Relaxed structures: Sc3Te2Se2

In Sc3Te2Se2, every Sc atom was replaced by Al, Cr, Ga or Y. Each began in the structure of Sc3Te2Se2, and the atoms and the lattice relaxed within its symmetry.

Sc3Te2Se2 (C2/m), relaxed in PBEsol (our DFT code):
{"group": "C2/m", "cell": {"a": 12.875, "b": 3.861, "c": 6.892, "beta": 98.99}, "sites": [["Sc", "2a", 0, 0, 0], ["Sc", "4i", 0.2485, 0, 0.7621], ["Se", "4i", 0.1254, 0.5, 0.8825], ["Te", "4i", 0.1176, 0, 0.3833]]}

Sc3Te2Se2 (C2/m), relaxed in mBEEF (VASP):
{"group": "C2/m", "cell": {"a": 13.154, "b": 3.946, "c": 7.084, "beta": 99.05}, "sites": [["Sc", "2a", 0, 0, 0], ["Sc", "4i", 0.2437, 0, 0.7581], ["Se", "4i", 0.1275, 0.5, 0.8934], ["Te", "4i", 0.1227, 0, 0.3757]]}

Sc3Te2Se2 (C2/m), relaxed in r2SCAN+rVV10 (our DFT code):
{"group": "C2/m", "cell": {"a": 13.014, "b": 3.906, "c": 6.976, "beta": 98.88}, "sites": [["Sc", "2a", 0, 0, 0], ["Sc", "4i", 0.2468, 0, 0.7598], ["Se", "4i", 0.1266, 0.5, 0.8875], ["Te", "4i", 0.1193, 0, 0.3804]]}

Sc3Te2Se2 (C2/m), relaxed in HSE06 (our DFT code):
{"group": "C2/m", "cell": {"a": 13.014, "b": 3.917, "c": 7.001, "beta": 99.05}, "sites": [["Sc", "2a", 0, 0, 0], ["Sc", "4i", 0.2461, 0, 0.7606], ["Se", "4i", 0.1267, 0.5, 0.8884], ["Te", "4i", 0.1204, 0, 0.3786]]}

Al3Te2Se2 (C2/m), relaxed in PBEsol (our DFT code):
{"group": "C2/m", "cell": {"a": 12.608, "b": 3.821, "c": 6.742, "beta": 98.42}, "sites": [["Al", "2a", 0, 0, 0], ["Al", "4i", 0.2412, 0.5, 0.2368], ["Se", "4i", 0.1297, 0.5, 0.8909], ["Te", "4i", 0.1216, 0, 0.3803]]}

Al3Te2Se2 (C2/m), relaxed in r2SCAN+rVV10 (our DFT code):
{"group": "C2/m", "cell": {"a": 12.685, "b": 3.838, "c": 6.779, "beta": 98.52}, "sites": [["Al", "2a", 0, 0, 0], ["Al", "4i", 0.2412, 0.5, 0.237], ["Se", "4i", 0.1301, 0.5, 0.8932], ["Te", "4i", 0.1227, 0, 0.3783]]}

Al3Te2Se2 (C2/m), relaxed in HSE06 (our DFT code):
{"group": "C2/m", "cell": {"a": 12.709, "b": 3.838, "c": 6.784, "beta": 98.56}, "sites": [["Al", "2a", 0, 0, 0], ["Al", "4i", 0.2411, 0.5, 0.2353], ["Se", "4i", 0.1302, 0.5, 0.8931], ["Te", "4i", 0.124, 0, 0.3768]]}

Cr3Te2Se2 (C2/m), spin-polarized, relaxed in r2SCAN (our DFT code):
{"group": "C2/m", "cell": {"a": 12.617, "b": 3.742, "c": 6.833, "beta": 97.43}, "sites": [["Cr", "2a", 0, 0, 0], ["Cr", "4i", 0.2444, 0, 0.7557], ["Se", "4i", 0.1315, 0.5, 0.9128], ["Te", "4i", 0.1298, 0, 0.3827]]}

Cr3Te2Se2 (C2/m), spin-polarized, relaxed in PBEsol (our DFT code):
{"group": "C2/m", "cell": {"a": 12.346, "b": 3.675, "c": 6.673, "beta": 98.13}, "sites": [["Cr", "2a", 0, 0, 0], ["Cr", "4i", 0.2438, 0, 0.7563], ["Se", "4i", 0.1313, 0.5, 0.9088], ["Te", "4i", 0.1267, 0, 0.3791]]}

Cr3Te2Se2 (C2/m), spin-polarized, relaxed in r2SCAN+rVV10 (our DFT code):
{"group": "C2/m", "cell": {"a": 12.536, "b": 3.725, "c": 6.775, "beta": 97.59}, "sites": [["Cr", "2a", 0, 0, 0], ["Cr", "4i", 0.2453, 0, 0.7561], ["Se", "4i", 0.1311, 0.5, 0.9096], ["Te", "4i", 0.1279, 0, 0.3828]]}

Cr3Te2Se2 (C2/m), spin-polarized, relaxed in HSE06 (our DFT code):
{"group": "C2/m", "cell": {"a": 12.754, "b": 3.726, "c": 6.857, "beta": 95.57}, "sites": [["Cr", "2a", 0, 0, 0], ["Cr", "4i", 0.2443, 0, 0.7549], ["Se", "4i", 0.1334, 0.5, 0.922], ["Te", "4i", 0.1331, 0, 0.3928]]}

Ga3Te2Se2 (C2/m), unstable to distortion according to a learned potential, relaxed in PBEsol (our DFT code):
{"group": "C2/m", "cell": {"a": 12.675, "b": 3.856, "c": 6.743, "beta": 98.14}, "sites": [["Ga", "2a", 0, 0, 0], ["Ga", "4i", 0.2358, 0.5, 0.2346], ["Se", "4i", 0.1294, 0.5, 0.8866], ["Te", "4i", 0.119, 0, 0.3846]]}

Ga3Te2Se2 (C2/m), unstable to distortion according to a learned potential, relaxed in r2SCAN+rVV10 (our DFT code):
{"group": "C2/m", "cell": {"a": 12.749, "b": 3.883, "c": 6.778, "beta": 98.28}, "sites": [["Ga", "2a", 0, 0, 0], ["Ga", "4i", 0.2348, 0.5, 0.2346], ["Se", "4i", 0.1297, 0.5, 0.8884], ["Te", "4i", 0.1204, 0, 0.3815]]}

Ga3Te2Se2 (C2/m), unstable to distortion according to a learned potential, relaxed in HSE06 (our DFT code):
{"group": "C2/m", "cell": {"a": 12.813, "b": 3.896, "c": 6.823, "beta": 98.3}, "sites": [["Ga", "2a", 0, 0, 0], ["Ga", "4i", 0.2332, 0.5, 0.2314], ["Se", "4i", 0.1297, 0.5, 0.8879], ["Te", "4i", 0.1218, 0, 0.3792]]}

Y3Te2Se2 (C2/m), relaxed in PBEsol (our DFT code):
{"group": "C2/m", "cell": {"a": 13.527, "b": 4.079, "c": 7.26, "beta": 98.65}, "sites": [["Se", "4i", 0.1266, 0.5, 0.8855], ["Te", "4i", 0.1156, 0, 0.3837], ["Y", "2a", 0, 0, 0], ["Y", "4i", 0.2477, 0, 0.756]]}

Y3Te2Se2 (C2/m), relaxed in mBEEF (VASP):
{"group": "C2/m", "cell": {"a": 13.794, "b": 4.166, "c": 7.455, "beta": 98.88}, "sites": [["Se", "4i", 0.1283, 0.5, 0.8952], ["Te", "4i", 0.1213, 0, 0.3757], ["Y", "2a", 0, 0, 0], ["Y", "4i", 0.2431, 0, 0.7544]]}

Y3Te2Se2 (C2/m), relaxed in r2SCAN+rVV10 (our DFT code):
{"group": "C2/m", "cell": {"a": 13.66, "b": 4.126, "c": 7.349, "beta": 98.62}, "sites": [["Se", "4i", 0.1275, 0.5, 0.8896], ["Te", "4i", 0.1173, 0, 0.3809], ["Y", "2a", 0, 0, 0], ["Y", "4i", 0.2459, 0, 0.7545]]}

Y3Te2Se2 (C2/m), relaxed in HSE06 (our DFT code):
{"group": "C2/m", "cell": {"a": 13.669, "b": 4.137, "c": 7.387, "beta": 98.84}, "sites": [["Se", "4i", 0.1277, 0.5, 0.8912], ["Te", "4i", 0.1186, 0, 0.3788], ["Y", "2a", 0, 0, 0], ["Y", "4i", 0.2449, 0, 0.7551]]}

Al3Te2Se2 (C2/m), held on the lattice of Sc3Te2Se2, relaxed in r2SCAN (our DFT code):
{"group": "C2/m", "cell": {"a": 13.081, "b": 3.927, "c": 7.021, "beta": 98.93}, "sites": [["Al", "2a", 0, 0, 0], ["Al", "4i", 0.2391, 0.5, 0.2299], ["Se", "4i", 0.1309, 0.5, 0.8967], ["Te", "4i", 0.1276, 0, 0.3689]]}

Al3Te2Se2 (C2/m), held on the lattice of Sc3Te2Se2, relaxed in PBEsol (our DFT code):
{"group": "C2/m", "cell": {"a": 12.875, "b": 3.861, "c": 6.892, "beta": 98.99}, "sites": [["Al", "2a", 0, 0, 0], ["Al", "4i", 0.2418, 0.5, 0.2341], ["Se", "4i", 0.1303, 0.5, 0.8939], ["Te", "4i", 0.1252, 0, 0.3745]]}

Al3Te2Se2 (C2/m), held on the lattice of Sc3Te2Se2, relaxed in r2SCAN+rVV10 (our DFT code):
{"group": "C2/m", "cell": {"a": 13.015, "b": 3.907, "c": 6.976, "beta": 98.88}, "sites": [["Al", "2a", 0, 0, 0], ["Al", "4i", 0.2398, 0.5, 0.2322], ["Se", "4i", 0.1308, 0.5, 0.8962], ["Te", "4i", 0.1264, 0, 0.3715]]}

Al3Te2Se2 (C2/m), held on the lattice of Sc3Te2Se2, relaxed in HSE06 (our DFT code):
{"group": "C2/m", "cell": {"a": 13.014, "b": 3.917, "c": 7.0, "beta": 99.05}, "sites": [["Al", "2a", 0, 0, 0], ["Al", "4i", 0.2398, 0.5, 0.2283], ["Se", "4i", 0.1308, 0.5, 0.8951], ["Te", "4i", 0.1285, 0, 0.3674]]}
